Relaxed structures: Fe2CoNi

Hydrostatic pressure was applied to Fe2CoNi. The atoms and the lattice relaxed at each pressure.

Fe2CoNi (P4/mmm), at 2.5 GPa, spin-polarized, relaxed in PBEsol (VASP):
{"group": "P4/mmm", "cell": {"a": 2.874, "c": 15.761}, "sites": [["Co", "1d", 0.5, 0.5, 0.5], ["Co", "2h", 0.5, 0.5, 0.3294], ["Fe", "2g", 0, 0, 0.0816], ["Fe", "2g", 0, 0, 0.2464], ["Fe", "2g", 0, 0, 0.4148], ["Ni", "1c", 0.5, 0.5, 0], ["Ni", "2h", 0.5, 0.5, 0.1631]]}

Fe2CoNi (P4/mmm), at 5 GPa, spin-polarized, relaxed in PBEsol (VASP):
{"group": "P4/mmm", "cell": {"a": 2.864, "c": 15.701}, "sites": [["Co", "1d", 0.5, 0.5, 0.5], ["Co", "2h", 0.5, 0.5, 0.3294], ["Fe", "2g", 0, 0, 0.0817], ["Fe", "2g", 0, 0, 0.2464], ["Fe", "2g", 0, 0, 0.4148], ["Ni", "1c", 0.5, 0.5, 0], ["Ni", "2h", 0.5, 0.5, 0.1632]]}

Fe2CoNi (P4/mmm), at 7.5 GPa, spin-polarized, relaxed in PBEsol (VASP):
{"group": "P4/mmm", "cell": {"a": 2.854, "c": 15.647}, "sites": [["Co", "1d", 0.5, 0.5, 0.5], ["Co", "2h", 0.5, 0.5, 0.3295], ["Fe", "2g", 0, 0, 0.0817], ["Fe", "2g", 0, 0, 0.2465], ["Fe", "2g", 0, 0, 0.4148], ["Ni", "1c", 0.5, 0.5, 0], ["Ni", "2h", 0.5, 0.5, 0.1632]]}
